Relaxed structures from a DFT study of interstitial O in CdS (P63mc)

They can include metastable forms and reference structures, such as a clean host or a free molecule. Learned potentials proposed many of the starting structures, and made any amorphous part.

A periodic cell (Cd48OS48, charge +1, atomic moments summing to 0.7 μB), relaxed in r2SCAN+rVV10:
97
Lattice="0 0 13.4722 12.4308 7.1769 0 0 14.3539 0" pbc="T T T"
Cd 4.164 2.412 0.008
Cd 4.156 9.575 0.001
S 9.882 5.825 2.188
S 0.088 2.444 2.482
S 2.054 6.05 2.5
S 6.138 5.988 2.499
S 8.35 9.476 2.535
S 4.159 9.57 2.534
S 6.262 13.111 2.501
S 2.157 13.19 2.492
S 10.363 13.166 2.531
S 8.268 16.682 2.501
S 4.182 16.761 2.537
S 12.38 16.837 2.527
O 11.03 20.696 3.118
Cd 0.022 4.835 3.348
Cd 2.041 8.436 3.333
Cd 8.319 11.904 3.322
Cd 6.208 15.48 3.348
Cd 4.069 4.803 3.352
Cd 6.218 8.36 3.368
Cd 4.201 11.955 3.35
Cd 2.118 15.563 3.358
Cd 10.354 15.552 3.377
Cd 7.954 4.593 3.501
Cd 10.501 8.67 3.542
Cd 0.304 11.92 3.534
S 0 4.79 5.878
S 4.14 4.783 5.881
S 2.071 8.384 5.865
S 6.219 8.37 5.891
S 4.156 11.961 5.878
S 8.291 11.957 5.855
S 2.076 15.544 5.881
S 6.219 15.537 5.875
S 10.36 15.552 5.898
S 8.276 4.777 5.95
S 10.363 8.399 5.995
S 0.028 11.951 5.995
Cd 2.073 5.993 6.706
Cd 6.183 5.994 6.748
Cd 4.143 9.57 6.708
Cd 8.248 9.602 6.745
Cd 6.23 13.148 6.716
Cd 10.35 13.148 6.711
Cd 4.154 16.739 6.701
Cd 8.28 16.71 6.741
Cd 10.366 20.335 6.727
Cd 0.051 2.42 6.753
Cd 0.005 9.526 6.764
Cd 2.126 13.175 6.755
S 4.159 2.407 9.232
S 2.069 6.005 9.239
S 4.146 9.576 9.242
S 6.229 13.161 9.244
S 10.35 13.162 9.243
S 0.032 2.417 9.271
S 6.196 6.002 9.269
S 10.35 5.981 9.273
S 0.003 9.562 9.283
S 8.267 9.589 9.266
S 2.105 13.183 9.277
S 8.288 16.726 9.266
Cd 8.25 4.767 10.042
Cd 10.364 8.408 10.007
Cd 0.032 11.969 10.033
Cd 2.102 1.223 10.097
Cd 0.001 4.818 10.079
Cd 4.121 4.791 10.075
Cd 2.09 8.383 10.106
Cd 6.206 8.391 10.105
Cd 4.17 11.959 10.084
Cd 8.291 11.974 10.107
Cd 6.204 15.547 10.086
Cd 10.36 15.54 10.103
S 2.1 1.212 12.632
S 4.127 4.786 12.613
S 8.244 4.77 12.594
S 2.078 8.4 12.641
S 6.226 8.384 12.643
S 10.378 8.452 12.56
S 0.045 11.963 12.591
S 4.16 11.954 12.619
S 8.297 11.968 12.643
S 12.428 11.995 12.614
S 6.206 15.55 12.621
S 10.364 15.56 12.639
Cd 10.374 6.021 13.053
Cd 0.033 2.425 13.407
Cd 2.071 5.999 13.432
Cd 6.188 5.986 13.428
Cd 2.103 13.172 13.421
Cd 6.217 13.162 13.441
Cd 8.28 16.737 13.43
Cd 8.295 9.579 13.459
Cd 10.361 13.17 13.468
Cd 12.429 16.758 13.45

A periodic cell (Cd48OS48, charge -2), relaxed in r2SCAN+rVV10:
97
Lattice="0 0 13.4722 12.4308 7.1769 0 0 14.3539 0" pbc="T T T"
Cd 2.058 5.964 0.088
Cd 6.241 5.953 0.086
Cd 8.364 9.533 0.127
Cd -0.001 9.621 0.125
Cd 4.16 9.577 0.088
Cd 6.209 13.132 0.089
Cd 10.389 13.149 0.088
Cd 4.088 16.693 0.129
Cd 8.283 16.751 0.09
S 0.003 2.553 2.432
S 2.219 13.064 2.433
S 10.219 20.241 2.432
S 6.157 5.941 2.617
S 2.085 6.042 2.616
S 4.21 9.517 2.619
S 0 9.766 2.649
S 6.291 13.116 2.615
S 10.356 13.228 2.614
S 8.232 16.689 2.617
S 8.479 9.463 2.652
S 3.973 16.626 2.652
Cd 4.089 4.676 3.404
Cd 0.002 4.844 3.415
Cd 6.341 8.36 3.407
Cd 2.023 8.466 3.403
Cd 4.206 11.921 3.416
Cd 8.36 11.863 3.402
Cd 6.112 15.527 3.403
Cd 10.412 15.644 3.405
Cd 8.236 19.092 3.416
Cd 10.701 8.17 3.564
Cd 0.002 12.342 3.563
Cd 1.739 15.347 3.561
O 0.005 14.346 4.54
S 4.227 4.821 5.947
S 2.073 8.271 5.947
S 6.141 8.413 5.95
S 8.211 12.008 5.944
S 10.356 15.45 5.945
S 6.302 15.582 5.944
S 12.429 11.878 5.952
S 4.078 11.995 5.952
S 8.357 19.163 5.953
S 10.127 8.501 6.081
S -0.001 11.677 6.077
S 2.313 15.675 6.08
Cd 0.006 2.171 6.56
Cd 1.884 13.254 6.556
Cd 10.546 20.432 6.558
Cd 2.089 5.874 6.765
Cd 6.296 6.032 6.766
Cd 4.054 9.599 6.765
Cd 10.346 13.059 6.766
Cd 6.143 13.208 6.768
Cd 8.377 16.77 6.767
Cd 8.101 9.681 6.89
Cd 12.429 16.512 6.89
Cd 4.344 16.845 6.888
S 0.013 2.383 9.188
S 2.078 13.139 9.184
S 10.364 20.321 9.185
S 2.099 5.961 9.314
S 6.214 5.991 9.315
S 4.136 9.543 9.314
S 10.343 13.145 9.313
S 6.232 13.167 9.314
S 8.307 16.714 9.313
S 0.004 9.489 9.405
S 8.245 9.599 9.406
S 4.207 16.76 9.405
Cd 10.384 8.354 10.022
Cd 0.002 11.96 10.023
Cd 2.066 15.521 10.024
Cd 0.002 4.746 10.072
Cd 4.127 11.967 10.072
Cd 8.317 19.137 10.067
Cd 4.162 4.792 10.217
Cd 2.095 8.335 10.213
Cd 6.2 8.363 10.215
Cd 8.285 11.986 10.223
Cd 6.252 15.531 10.216
Cd 10.344 15.514 10.214
S 0.003 4.818 12.611
S 10.371 8.362 12.575
S 0.004 11.946 12.576
S 4.189 11.932 12.613
S 2.078 15.534 12.578
S 8.26 19.1 12.608
S 2.071 8.377 12.748
S 6.207 15.533 12.748
S 10.366 15.553 12.745
S 4.141 4.754 12.752
S 6.246 8.362 12.751
S 8.308 11.946 12.752
Cd 0.011 2.394 13.417
Cd 2.083 13.134 13.418
Cd 10.357 20.318 13.416

A periodic cell (Cd48OS48, charge -2), relaxed in r2SCAN+rVV10:
97
Lattice="0 0 13.4722 12.4308 7.1769 0 0 14.3539 0" pbc="T T T"
Cd 4.117 2.429 0.074
Cd 0.056 9.482 0.069
Cd 12.402 9.582 0.064
Cd 2.091 13.116 0.105
Cd 6.209 13.121 0.08
Cd 10.387 13.097 0.057
Cd 8.286 16.723 0.095
Cd 10.338 20.293 0.111
Cd 8.215 9.494 0.161
S 1.891 5.855 2.368
S 6.291 5.852 2.445
S 4.106 9.653 2.439
S 4.11 2.518 2.604
S 0.123 9.439 2.6
S 12.344 9.499 2.592
S 10.28 13.09 2.586
S 2.057 13.171 2.628
S 6.218 13.186 2.608
S 8.314 16.675 2.623
S 10.39 20.275 2.633
S 8.047 9.404 2.677
Cd 2.08 1.248 3.383
Cd 10.219 8.347 3.395
Cd 0.031 11.829 3.391
Cd 8.222 11.814 3.384
Cd 12.355 11.898 3.417
Cd 4.149 11.963 3.401
Cd 10.439 15.5 3.396
Cd 6.138 15.607 3.409
Cd 8.297 19.076 3.431
Cd 4.076 5.04 3.512
Cd 2.292 8.155 3.516
Cd 5.727 8.057 3.62
O 3.925 7.019 4.563
S 0.2 4.872 5.925
S 10.454 8.432 5.939
S 4.192 11.926 5.944
S 8.421 11.963 5.929
S 2.044 15.442 5.929
S 6.235 15.418 5.946
S 10.283 15.559 5.94
S 12.362 19.194 5.935
S 4.266 4.392 6.04
S 8.296 4.797 5.965
S 1.835 8.645 6.042
S 6.353 8.415 6.084
Cd 2.508 6.208 6.264
Cd 6.106 5.968 6.639
Cd 4.122 9.454 6.635
Cd 0.104 2.483 6.75
Cd 10.514 13.173 6.739
Cd 10.33 6.067 6.789
Cd 8.421 9.609 6.826
Cd 2.075 13.048 6.758
Cd 6.311 13.035 6.781
Cd 8.203 16.751 6.776
Cd 4.133 16.431 6.901
Cd 12.198 16.878 6.898
S 2.111 5.978 9.002
S 6.238 5.936 9.234
S 4.167 9.568 9.228
S 0.006 2.366 9.297
S 2.068 13.125 9.31
S 6.263 13.131 9.326
S 10.376 13.145 9.288
S 8.278 16.708 9.322
S 10.386 20.338 9.334
S 8.336 9.57 9.358
S 4.122 16.644 9.41
S 12.387 16.76 9.407
Cd 0.099 4.812 9.987
Cd 4.102 4.782 9.96
Cd 2.099 8.305 9.959
Cd 6.223 8.332 10.026
Cd 4.165 11.934 10.107
Cd 8.296 19.122 10.113
Cd 10.376 8.363 10.217
Cd 8.33 11.949 10.207
Cd 0.014 11.967 10.237
Cd 2.019 15.496 10.215
Cd 6.224 15.516 10.212
Cd 10.346 15.513 10.191
S 4.127 4.749 12.526
S 2.073 8.334 12.522
S 12.396 11.91 12.536
S 6.216 8.331 12.579
S 4.142 11.956 12.644
S 10.325 8.341 12.749
S 8.282 11.898 12.741
S 2.045 15.521 12.745
S 6.198 15.53 12.746
S 10.357 15.507 12.73
S 8.308 19.089 12.65
S 0.002 11.921 12.765
Cd 2.049 5.938 13.362
Cd 6.19 5.936 13.415
Cd 4.138 9.518 13.409

A periodic cell (Cd24OS24), relaxed in r2SCAN+rVV10:
49
Lattice="8.2872 0 -6.7361 -4.1436 7.1769 -6.7361 4.1436 7.1769 6.7361" pbc="T T T"
Cd 4.21 4.809 -10.082
Cd 2.132 8.387 -10.083
S 6.217 8.408 -7.555
S 4.136 4.79 -7.546
S 2.082 8.369 -7.544
Cd 6.205 6.014 -6.798
Cd 4.172 2.405 -6.705
Cd 8.276 2.373 -6.695
Cd 2.053 5.976 -6.737
Cd 4.141 9.571 -6.698
Cd 6.266 13.143 -6.711
Cd -0.021 9.39 -6.625
S 6.396 6.09 -4.283
S 4.205 2.402 -4.178
S 8.34 2.414 -4.163
S -1.994 5.986 -4.155
S 2.142 5.993 -4.201
S 4.188 9.584 -4.165
S 8.36 9.604 -4.179
S 6.27 13.173 -4.172
S 0.078 9.543 -4.117
Cd 4.327 4.867 -3.638
Cd 0.057 11.956 -3.361
Cd 4.183 11.987 -3.376
Cd 2.126 1.241 -3.315
Cd 0.097 4.792 -3.323
Cd 8.331 4.794 -3.301
Cd 2.157 8.349 -3.305
Cd -2.024 8.385 -3.345
Cd 6.284 8.425 -3.347
O 4.946 5.167 -1.447
S 3.538 4.395 -0.968
S 2.017 1.107 -0.79
S -0.051 4.75 -0.81
S 8.335 4.782 -0.78
S 2.099 8.345 -0.772
S 6.243 8.431 -0.823
S 10.363 8.357 -0.792
S 0.017 11.923 -0.823
S 4.14 11.954 -0.835
Cd 6.313 6.07 0.033
Cd 0.021 9.546 0.026
Cd 4.161 9.578 0.027
Cd 1.948 6.003 0.138
Cd 2.063 13.094 0.054
S 6.238 6.009 2.534
S 2.121 6.009 2.641
S 4.2 9.59 2.563
Cd 2.134 8.413 3.418

A periodic cell (Cd24OS24), relaxed in r2SCAN+rVV10:
49
Lattice="8.2872 0 -6.7361 -4.1436 7.1769 -6.7361 4.1436 7.1769 6.7361" pbc="T T T"
Cd 4.197 4.804 -10.098
S 4.149 4.862 -7.574
S 2.086 8.413 -7.639
S 6.206 8.358 -7.606
Cd -2.049 5.992 -6.761
Cd 2.07 6.05 -6.768
Cd 4.152 9.572 -6.771
Cd 3.953 2.513 -6.743
Cd 6.256 5.977 -6.739
Cd 6.267 13.057 -6.701
S 8.199 9.671 -4.359
S 8.335 2.442 -4.159
S 4.11 2.47 -4.197
S -2.047 6.007 -4.227
S 2.078 6.031 -4.229
S 6.242 6.02 -4.21
S 0.02 9.612 -4.23
S 4.145 9.613 -4.235
S 6.257 13.181 -4.166
Cd 6.205 1.258 -3.463
Cd 2.082 1.237 -3.368
Cd 0.018 4.808 -3.409
Cd 8.312 4.841 -3.369
Cd 4.151 4.855 -3.386
Cd -2.032 8.392 -3.394
Cd 2.089 8.418 -3.394
Cd 6.232 8.425 -3.419
Cd 4.177 11.994 -3.381
O 9.643 8.849 -1.68
S 0.022 4.793 -0.874
S 2.067 8.384 -0.861
S 6.171 8.368 -0.885
S 0.048 11.986 -0.912
S 2.135 1.209 -0.841
S 4.178 4.819 -0.849
S 8.318 4.797 -0.84
S 4.166 11.979 -0.846
S 10.409 8.381 -0.283
Cd 2.089 5.985 -0.052
Cd -0.028 9.6 -0.135
Cd 0.14 2.448 0.04
Cd 4.194 2.429 -0.033
Cd 6.257 5.997 -0.011
Cd 4.132 9.587 -0.041
S 2.092 6 2.486
S 6.262 6.031 2.516
S 4.164 9.598 2.501
Cd 2.005 8.438 3.018
Cd 4.186 4.834 3.295

A periodic cell (Cd24OS24, charge +1, atomic moments summing to 0.7 μB), relaxed in r2SCAN+rVV10:
49
Lattice="8.2872 0 -6.7361 -4.1436 7.1769 -6.7361 4.1436 7.1769 6.7361" pbc="T T T"
O 5.636 5.705 -9.98
S 2.031 8.392 -7.574
S 6.16 8.41 -7.594
S 3.971 4.698 -7.475
Cd 6.082 5.96 -6.987
Cd 8.235 2.399 -6.744
Cd 1.964 6.02 -6.743
Cd 4.085 9.601 -6.746
Cd 8.237 9.558 -6.742
S 6.208 5.997 -4.393
S -1.652 6.327 -4.283
S 0.108 9.733 -4.283
S 6.143 13.209 -4.251
S 4.129 2.407 -4.158
S 8.276 2.418 -4.217
S 2.128 6.092 -4.22
S 8.253 9.515 -4.224
S 4.159 9.617 -4.219
Cd 2.052 1.231 -3.354
Cd 6.219 1.217 -3.355
Cd 4.21 4.827 -3.442
Cd 8.226 4.846 -3.431
Cd 6.169 8.307 -3.411
Cd 4.083 12 -3.395
Cd 0.359 4.674 -3.252
Cd 10.342 8.413 -3.339
Cd 2.088 8.469 -3.346
Cd -1.973 8.809 -3.307
Cd 7.842 11.731 -3.222
S 4.074 4.832 -0.908
S 8.208 4.792 -0.895
S 6.157 8.35 -0.878
S 4.082 11.963 -0.857
S 2.03 1.205 -0.81
S -0.029 4.804 -0.811
S 2.025 8.398 -0.83
S 10.311 8.392 -0.82
S -0.082 11.959 -0.816
Cd 4.109 2.455 -0.089
Cd 10.259 5.985 -0.055
Cd 1.99 13.131 -0.102
Cd 2.044 6.02 0.021
Cd 6.148 5.971 -0.027
Cd 4.118 9.569 -0.039
Cd 8.208 9.481 0.059
S 2.047 6.028 2.546
S 6.196 6.052 2.505
S 4.115 9.604 2.511
Cd 4.14 4.909 3.382

A periodic cell (Cd24OS24), relaxed in r2SCAN+rVV10:
49
Lattice="8.2872 0 -6.7361 -4.1436 7.1769 -6.7361 4.1436 7.1769 6.7361" pbc="T T T"
Cd 6.189 8.401 -10.097
Cd 4.582 4.575 -9.912
O 2.738 5.736 -9.721
S 2.087 8.449 -7.593
S 6.242 8.388 -7.563
S 4.421 4.673 -7.401
Cd 2.242 5.934 -7.269
Cd -1.991 5.995 -6.747
Cd 6.392 6.033 -6.658
Cd 4.168 9.593 -6.748
Cd 6.33 13.117 -6.635
S 2.085 6.071 -4.516
S 8.284 2.448 -4.224
S 4.004 2.511 -4.2
S -1.983 6.033 -4.222
S 8.32 9.535 -4.237
S -0.013 9.59 -4.197
S 4.137 9.589 -4.219
S 6.249 6.039 -4.143
S 5.842 13.424 -4.132
Cd 4.056 4.937 -3.484
Cd 2.012 1.225 -3.355
Cd 6.122 1.511 -3.358
Cd 0.148 4.881 -3.447
Cd 2.067 8.334 -3.438
Cd 6.217 8.446 -3.353
Cd 3.88 11.947 -3.404
Cd 8.298 4.817 -3.315
S 0.083 4.806 -0.901
S 4.16 4.778 -0.929
S 2.123 8.355 -0.895
S 4.158 11.946 -0.897
S 2.079 1.205 -0.825
S 8.353 4.828 -0.781
S 10.411 8.313 -0.813
S 6.232 8.388 -0.828
S 0.066 11.951 -0.799
Cd 6.202 5.975 -0.064
Cd 0.006 2.432 -0.034
Cd 4.143 2.417 0.003
Cd 2.139 5.978 -0.014
Cd 0.067 9.539 -0.042
Cd 8.338 9.453 0.044
Cd 4.162 9.58 0.01
S 2.05 5.985 2.51
S 6.049 6.046 2.474
S 4.104 9.63 2.539
Cd 4.071 4.785 3.401
Cd 2.093 8.344 3.377

A periodic cell (Cd24OS24, charge +1, net moment 1 μB), relaxed in HSE06:
49
Lattice="8.2872 0 -6.7361 -4.1436 7.1769 -6.7361 4.1436 7.1769 6.7361" pbc="T T T"
O 2.778 6.34 -10.397
Cd 4.488 4.746 -9.935
S 6.243 8.388 -7.552
S 4.203 4.782 -7.477
S 2.105 8.404 -7.488
Cd 2.11 5.99 -6.767
Cd 4.185 2.372 -6.7
Cd -2.044 6.02 -6.727
Cd 6.277 6.014 -6.692
Cd 4.2 9.582 -6.694
S 5.764 13.015 -4.576
S 8.411 2.44 -4.256
S 4.242 2.349 -4.172
S -1.953 6.043 -4.204
S 2.138 5.969 -4.232
S 6.245 6.021 -4.172
S 4.165 9.52 -4.174
S 0.065 9.588 -4.188
S 8.285 9.669 -4.217
Cd 2.126 1.202 -3.361
Cd 0.092 4.8 -3.37
Cd 4.186 4.775 -3.385
Cd 8.314 4.82 -3.418
Cd 2.091 8.323 -3.353
Cd -1.993 8.415 -3.339
Cd 6.274 8.404 -3.328
Cd 6.39 1.507 -3.2
Cd 3.84 11.798 -3.233
S 8.274 4.763 -0.875
S 10.397 8.459 -0.914
S 0.073 11.973 -0.873
S 2.114 1.209 -0.838
S 0.028 4.817 -0.84
S 4.151 4.786 -0.849
S 2.098 8.39 -0.819
S 6.261 8.389 -0.807
S 4.165 11.965 -0.79
Cd 10.397 6.027 -0.442
Cd 0.051 2.421 -0.06
Cd 6.215 5.983 -0.051
Cd 4.151 2.421 0.025
Cd 2.098 5.995 -0.007
Cd 0.024 9.588 -0.023
Cd 4.178 9.555 0.013
S 2.087 6.041 2.536
S 6.183 6.014 2.489
S 4.217 9.596 2.536
Cd 4.14 4.806 3.318
Cd 2.098 8.457 3.276

A periodic cell (Cd24OS24), relaxed in HSE06:
49
Lattice="8.2872 0 -6.7361 -4.1436 7.1769 -6.7361 4.1436 7.1769 6.7361" pbc="T T T"
Cd 2.111 8.372 -10.097
O 5.549 5.738 -9.729
S 2.037 8.393 -7.573
S 6.171 8.454 -7.638
S 3.887 4.651 -7.422
Cd 6.043 5.945 -7.277
Cd 8.231 2.414 -6.751
Cd 4.101 9.61 -6.759
Cd 8.241 9.567 -6.753
Cd 1.93 6.032 -6.697
Cd -2.193 5.986 -6.643
S 6.228 5.995 -4.505
S 0.124 9.754 -4.263
S 4.155 2.382 -4.152
S 8.279 2.44 -4.223
S 2.19 6.088 -4.194
S 8.261 9.53 -4.229
S 4.179 9.637 -4.223
S 6.122 13.184 -4.235
S -1.685 6.249 -4.128
Cd 4.269 4.827 -3.486
Cd 8.217 4.869 -3.472
Cd 6.187 8.269 -3.464
Cd 0.26 4.758 -3.358
Cd 2.109 8.466 -3.365
Cd -1.966 8.695 -3.407
Cd 2.078 1.231 -3.31
Cd 4.065 12.004 -3.341
Cd 7.867 11.744 -3.189
S -0.006 4.788 -0.862
S 4.092 4.823 -0.931
S 8.202 4.808 -0.917
S 6.145 8.338 -0.91
S 2.036 1.2 -0.779
S 2.038 8.41 -0.838
S 10.312 8.379 -0.837
S -0.067 11.986 -0.798
S 4.024 11.993 -0.801
Cd 4.117 2.46 -0.065
Cd 2.042 6.013 -0.021
Cd 6.141 5.973 -0.019
Cd 10.254 5.977 -0.038
Cd 4.13 9.582 -0.021
Cd 8.2 9.44 0.065
S 2.062 6.034 2.518
S 6.199 6.059 2.512
S 4.163 9.589 2.522
Cd 4.143 4.919 3.4
Cd 2.074 8.425 3.367

A periodic cell (Cd24OS24, charge -1, net moment 1 μB), relaxed in HSE06:
49
Lattice="8.2872 0 -6.7361 -4.1436 7.1769 -6.7361 4.1436 7.1769 6.7361" pbc="T T T"
O 4.155 7.194 -12.658
Cd 4.147 4.819 -10.069
Cd 2.165 8.367 -10.113
Cd 6.211 8.387 -10.093
S 2.161 8.38 -7.554
S 4.129 4.808 -7.525
S 6.217 8.331 -7.543
Cd 4.162 2.404 -6.765
Cd 6.252 5.939 -6.728
Cd 2.015 5.979 -6.742
Cd -2.278 6.116 -6.695
Cd 4.202 9.637 -6.733
Cd 6.435 13.229 -6.619
S 0.013 9.535 -4.253
S 4.236 2.407 -4.232
S 2.094 5.959 -4.19
S 6.261 6.03 -4.181
S 4.138 9.601 -4.18
S 8.307 9.607 -4.216
S 8.327 2.528 -4.083
S -2.03 5.971 -4.106
S 6.147 13.118 -4.054
Cd 2.139 1.226 -3.449
Cd 4.202 4.797 -3.394
Cd 2.079 8.359 -3.393
Cd 6.23 8.431 -3.377
Cd 0.032 4.768 -3.302
Cd 8.341 4.886 -3.267
Cd 4.062 11.973 -3.267
S 2.203 1.294 -0.956
S 0 11.805 -0.958
S 4.212 4.817 -0.853
S 2.096 8.321 -0.852
S 10.337 8.411 -0.915
S 0.014 4.687 -0.775
S 6.206 8.42 -0.837
S 8.4 4.871 -0.743
S 4.028 12.024 -0.744
Cd 4.236 2.415 -0.057
Cd 2.082 5.918 -0.036
Cd 6.284 6.018 -0.021
Cd 0.021 9.503 -0.02
Cd 4.112 9.613 -0.028
Cd 0.059 2.22 0.094
S 2.096 6.019 2.492
S 6.201 5.998 2.509
S 4.185 9.59 2.503
Cd 4.131 4.756 3.292
Cd 2.109 8.409 3.316

A periodic cell (Cd24OS24, charge -2), relaxed in HSE06:
49
Lattice="8.2872 0 -6.7361 -4.1436 7.1769 -6.7361 4.1436 7.1769 6.7361" pbc="T T T"
O 4.388 7.317 -12.293
Cd 5.825 8.131 -10.521
Cd 4.187 4.832 -10.134
Cd 2.158 8.393 -10.096
S 6.166 8.293 -7.744
S 4.134 4.829 -7.554
S 2.166 8.412 -7.525
Cd 2.019 5.987 -6.767
Cd 6.294 5.959 -6.784
Cd 8.195 9.485 -6.85
Cd 4.26 9.674 -6.806
Cd 8.355 2.11 -6.558
Cd -2.295 6.162 -6.582
Cd 6.709 13.454 -6.444
S 4.202 2.393 -4.262
S -0.156 9.467 -4.264
S 8.243 9.594 -4.287
S 2.144 5.934 -4.202
S 6.282 6.073 -4.208
S 4.061 9.586 -4.22
S 8.186 2.718 -4.005
S -1.853 5.702 -4.041
S 6.136 13.128 -3.97
Cd 4.261 4.781 -3.422
Cd 1.964 8.352 -3.443
Cd 6.165 8.456 -3.39
Cd -0.081 11.859 -3.417
Cd 4.044 11.94 -3.27
Cd 0.215 4.629 -3.195
Cd 8.371 5.039 -3.149
S 2.246 1.284 -0.998
S 4.249 4.836 -0.874
S 2.054 8.335 -0.887
S 6.171 8.425 -0.85
S 10.303 8.464 -0.938
S 0.018 11.85 -0.92
S 0.075 4.622 -0.694
S 4.01 12.045 -0.747
S 8.528 4.97 -0.648
Cd 8.276 9.61 -0.058
Cd 4.231 2.436 -0.044
Cd 2.111 5.941 -0.034
Cd 6.335 6.011 -0.02
Cd 4.074 9.634 -0.042
S 6.152 5.909 2.506
S 2.117 6.072 2.494
S 4.219 9.515 2.48
Cd 6.295 8.31 3.269
Cd 2.074 8.469 3.3

A periodic cell (Cd24OS24, charge +2, net moment 2 μB), relaxed in HSE06:
49
Lattice="8.2872 0 -6.7361 -4.1436 7.1769 -6.7361 4.1436 7.1769 6.7361" pbc="T T T"
O 2.597 6.261 -10.571
Cd 4.562 4.673 -9.916
S 4.196 4.792 -7.49
S 2.123 8.407 -7.496
S 6.254 8.387 -7.535
Cd 2.123 6.005 -6.751
Cd 4.164 2.388 -6.695
Cd -2.044 6.04 -6.682
Cd 6.272 6.011 -6.684
Cd 0.025 9.592 -6.697
Cd 4.219 9.585 -6.702
S 5.651 12.96 -4.724
S 8.413 2.417 -4.251
S 4.211 2.38 -4.171
S 2.138 5.977 -4.227
S 6.235 6.018 -4.164
S -1.964 6.055 -4.171
S 4.195 9.541 -4.176
S 0.091 9.575 -4.178
S 8.279 9.652 -4.227
Cd 8.302 4.803 -3.461
Cd 4.174 4.795 -3.353
Cd 2.122 1.222 -3.319
Cd 0.098 4.823 -3.338
Cd 2.117 8.312 -3.34
Cd -1.977 8.43 -3.311
Cd 6.283 8.391 -3.306
Cd 6.35 1.654 -3.175
Cd 3.624 11.662 -3.083
S 8.294 4.767 -0.886
Cd 10.439 6.018 -0.861
S 10.392 8.474 -0.883
S 0.125 11.952 -0.895
S 2.127 1.212 -0.811
S 0.039 4.829 -0.808
S 4.164 4.788 -0.818
S 2.127 8.389 -0.808
S 6.255 8.396 -0.795
S 4.165 11.967 -0.729
Cd 0.066 2.429 -0.058
Cd 6.233 5.992 -0.07
Cd 2.113 6.001 0.022
Cd 0.042 9.568 -0.031
Cd 4.188 9.551 0.067
S 6.256 6.038 2.485
S 2.111 6.047 2.596
S 4.221 9.613 2.579
Cd 4.198 4.796 3.274
Cd 2.098 8.493 3.289

A periodic cell (Cd24OS24, charge +2, net moment 2 μB), relaxed in DD-RSH-CAM:
49
Lattice="8.2872 0 -6.7361 -4.1436 7.1769 -6.7361 4.1436 7.1769 6.7361" pbc="T T T"
O 2.583 6.264 -10.599
Cd 4.524 4.699 -9.927
S 4.193 4.794 -7.494
S 2.125 8.4 -7.499
S 6.254 8.388 -7.534
Cd 4.164 2.391 -6.696
Cd -2.042 6.044 -6.677
Cd 2.124 6.003 -6.739
Cd 6.268 6.011 -6.684
Cd 0.031 9.59 -6.7
Cd 4.217 9.583 -6.701
S 5.646 12.987 -4.743
S 8.417 2.41 -4.253
S 4.221 2.373 -4.169
S 2.136 5.966 -4.219
S 6.23 6.016 -4.162
S -1.97 6.057 -4.165
S 4.192 9.538 -4.174
S 0.102 9.572 -4.177
S 8.27 9.666 -4.23
Cd 8.289 4.792 -3.457
Cd 2.128 1.223 -3.32
Cd 0.088 4.825 -3.33
Cd 4.175 4.786 -3.345
Cd 2.125 8.299 -3.335
Cd -1.967 8.434 -3.309
Cd 6.282 8.391 -3.306
Cd 6.358 1.617 -3.184
Cd 3.612 11.649 -3.07
S 8.299 4.765 -0.881
Cd 10.447 6.016 -0.923
S 10.392 8.477 -0.88
S 0.138 11.951 -0.907
S 2.132 1.213 -0.811
S 0.041 4.833 -0.797
S 4.162 4.789 -0.807
S 2.129 8.387 -0.8
S 6.256 8.396 -0.794
S 4.166 11.968 -0.721
Cd 0.068 2.43 -0.059
Cd 6.237 5.992 -0.072
Cd 2.113 6.003 0.04
Cd 0.042 9.571 -0.035
Cd 4.19 9.55 0.072
S 6.269 6.039 2.483
S 2.106 6.053 2.625
S 4.223 9.614 2.584
Cd 4.208 4.798 3.257
Cd 2.09 8.514 3.291

A periodic cell (Cd24OS24, charge +1, net moment 1 μB), relaxed in DD-RSH-CAM:
49
Lattice="8.2872 0 -6.7361 -4.1436 7.1769 -6.7361 4.1436 7.1769 6.7361" pbc="T T T"
O 2.77 6.334 -10.407
Cd 4.47 4.755 -9.942
S 6.242 8.388 -7.552
S 4.2 4.785 -7.478
S 2.108 8.405 -7.49
Cd 2.112 5.993 -6.761
Cd 4.184 2.375 -6.7
Cd -2.042 6.021 -6.723
Cd 6.276 6.014 -6.691
Cd 4.2 9.584 -6.692
S 5.776 13.013 -4.576
S 8.408 2.435 -4.256
S 4.243 2.344 -4.172
S -1.958 6.044 -4.201
S 2.14 5.967 -4.228
S 6.246 6.018 -4.17
S 4.167 9.522 -4.171
S 0.068 9.588 -4.188
S 8.28 9.672 -4.219
Cd 2.125 1.203 -3.362
Cd 0.089 4.802 -3.37
Cd 4.187 4.77 -3.384
Cd 8.314 4.814 -3.416
Cd 2.094 8.323 -3.352
Cd -1.992 8.416 -3.34
Cd 6.274 8.402 -3.327
Cd 6.388 1.483 -3.209
Cd 3.837 11.8 -3.228
S 8.278 4.764 -0.873
S 10.398 8.464 -0.916
S 0.08 11.973 -0.876
S 2.114 1.209 -0.837
S 0.028 4.82 -0.838
S 4.151 4.785 -0.846
S 2.099 8.39 -0.817
S 6.261 8.389 -0.805
S 4.168 11.966 -0.784
Cd 10.402 6.031 -0.455
Cd 0.052 2.424 -0.061
Cd 6.216 5.982 -0.053
Cd 4.152 2.419 0.024
Cd 2.099 5.994 -0.004
Cd 0.023 9.588 -0.025
Cd 4.179 9.555 0.015
S 2.084 6.043 2.543
S 6.185 6.015 2.487
S 4.217 9.597 2.539
Cd 4.142 4.807 3.314
Cd 2.094 8.463 3.273
